Relaxed structures: Zr7In

One point defect at a time was put into Zr7In: Zr vacancy (next to 12 Zr); Zr-on-In antisite; Zr interstitial. The perfect cell has 32 atoms. Its lattice was held, and the atoms relaxed.

A neutral Zr vacancy (next to 12 Zr) in Zr7In (Fm-3m), 32-atom cell, relaxed in r2SCAN:
{"group": "Pm-3m", "cell": {"a": 9.026}, "sites": [["In", "1b", 0.5, 0.5, 0.5], ["In", "3d", 0, 0, 0.5], ["Zr", "3c", 0, 0.5, 0.5], ["Zr", "12i", 0, 0.2522, 0.2522], ["Zr", "12j", 0.2492, 0.2492, 0.5]]}

A neutral Zr vacancy (next to 12 Zr) in Zr7In (Fm-3m), 32-atom cell, relaxed in PBEsol:
{"group": "Pm-3m", "cell": {"a": 8.899}, "sites": [["In", "1b", 0.5, 0.5, 0.5], ["In", "3d", 0, 0, 0.5], ["Zr", "3c", 0, 0.5, 0.5], ["Zr", "12i", 0, 0.251, 0.251], ["Zr", "12j", 0.2495, 0.2495, 0.5]]}

A neutral Zr-on-In antisite in Zr7In (Fm-3m), 32-atom cell, relaxed in r2SCAN:
{"group": "Pm-3m", "cell": {"a": 9.026}, "sites": [["In", "3d", 0, 0, 0.5], ["Zr", "1a", 0, 0, 0], ["Zr", "1b", 0.5, 0.5, 0.5], ["Zr", "3c", 0, 0.5, 0.5], ["Zr", "12i", 0, 0.2498, 0.2498], ["Zr", "12j", 0.2475, 0.2475, 0.5]]}

A neutral Zr-on-In antisite in Zr7In (Fm-3m), 32-atom cell, relaxed in PBEsol:
{"group": "Pm-3m", "cell": {"a": 8.899}, "sites": [["In", "3d", 0, 0, 0.5], ["Zr", "1a", 0, 0, 0], ["Zr", "1b", 0.5, 0.5, 0.5], ["Zr", "3c", 0, 0.5, 0.5], ["Zr", "12i", 0, 0.25, 0.25], ["Zr", "12j", 0.2474, 0.2474, 0.5]]}

A neutral Zr interstitial in Zr7In (Fm-3m), 32-atom cell, relaxed in r2SCAN:
{"group": "P4mm", "cell": {"a": 9.026, "c": 9.026}, "sites": [["In", "1a", 0, 0, 0.5076], ["In", "1b", 0.5, 0.5, 0.5079], ["In", "2c", 0, 0.5, 0.0075], ["Zr", "1a", 0, 0, 0.0076], ["Zr", "1b", 0.5, 0.5, 0.1749], ["Zr", "1b", 0.5, 0.5, 0.841], ["Zr", "2c", 0, 0.5, 0.5076], ["Zr", "4d", 0.2486, 0.2486, 0.5074], ["Zr", "4d", 0.274, 0.274, 0.0076], ["Zr", "4e", 0, 0.2396, 0.246], ["Zr", "4e", 0, 0.2396, 0.769], ["Zr", "4f", 0.214, 0.5, 0.2716], ["Zr", "4f", 0.2141, 0.5, 0.7435]]}

A neutral Zr interstitial in Zr7In (Fm-3m), 32-atom cell, relaxed in PBEsol:
{"group": "P4mm", "cell": {"a": 8.899, "c": 8.899}, "sites": [["In", "1a", 0, 0, 0.5076], ["In", "1b", 0.5, 0.5, 0.5077], ["In", "2c", 0, 0.5, 0.0075], ["Zr", "1a", 0, 0, 0.0076], ["Zr", "1b", 0.5, 0.5, 0.1726], ["Zr", "1b", 0.5, 0.5, 0.8428], ["Zr", "2c", 0, 0.5, 0.5076], ["Zr", "4d", 0.2452, 0.2452, 0.5075], ["Zr", "4d", 0.2741, 0.2741, 0.0076], ["Zr", "4e", 0, 0.2395, 0.2468], ["Zr", "4e", 0, 0.2395, 0.7683], ["Zr", "4f", 0.2149, 0.5, 0.2732], ["Zr", "4f", 0.2149, 0.5, 0.742]]}
